Ga2Al3Bi5 (I-4m2)

Ga2Al3Bi5 was built from Ga2Al3Sb5 (I-4m2; itself made from AlSb by substitution) by replacing Sb by Bi.

The geometry is from r2SCAN (our DFT code, 500 eV cutoff) under symmetry constraints. Values from PBEsol (our DFT code) and the machine-learned potential PET-OMat-S+D3(BJ) follow a separate relaxation.

Computing times, on virtual CPUs of a shared AMD EPYC server
Method | k-points | One run
r2SCAN (our DFT code) | 6×6×6 | 87 s on 1 CPU
PBEsol (our DFT code) | 6×6×6 | 53 s on 1 CPU
r2SCAN+SOC (our DFT code) | 6×6×6 | 86 s on 2 CPUs
HISS (our DFT code) | 4×4×4 | 55 s on 4 CPUs
HSE06 (our DFT code) | 4×4×4 | 56 s on 4 CPUs
PET-OMat-S+D3(BJ) | n/a | under 1 s on 1 CPU
One run is the wall time to compute the 10-atom cell from scratch, at fixed geometry with those k-points, plus any analysis of its bands, orbitals and charges, which differs between methods. Semilocal runs correct the energies, forces and stresses of HISS (our DFT code) and HSE06 (our DFT code) for a coarse k-mesh, and a single run's time leaves them out.

Formation energy (eV/atom): r2SCAN gives −0.007, PBEsol gives 0.091, PET-OMat-S+D3(BJ) gives 0.163
Volume per atom (Å³): r2SCAN gives 32.21, PBEsol gives 31.92, PET-OMat-S+D3(BJ) gives 32.34
Bulk modulus (GPa): PBEsol gives 43, PET-OMat-S+D3(BJ) gives 42
Shear modulus (GPa): PBEsol gives 21, PET-OMat-S+D3(BJ) gives 21
Debye temperature from elasticity (K): PBEsol gives 188, PET-OMat-S+D3(BJ) gives 185
Highest TO phonon at Γ (cm⁻¹): r2SCAN gives 312, PBEsol gives 304, PET-OMat-S+D3(BJ) gives 305

It has no band gap in r2SCAN. It has none in HISS or HSE06 either.

At 0 K, r2SCAN finds no imaginary vibration at the zone centre, though PBEsol in the program VASP finds a vibration that is very soft or unstable.

data_Ga2Al3Bi5
_symmetry_space_group_name_H-M 'I-4m2'
_symmetry_Int_Tables_number 119
_cell_length_a 4.511
_cell_length_b 4.511
_cell_length_c 31.654
_cell_angle_alpha 90
_cell_angle_beta 90
_cell_angle_gamma 90
loop_
_atom_site_label
_atom_site_fract_x
_atom_site_fract_y
_atom_site_fract_z
Al1 0 0 0
Al2 0 0 0.3997
Ga1 0 0 0.2003
Bi1 0 0.5 0.0501
Bi2 0.5 0 0.1504
Bi3 0 0.5 0.25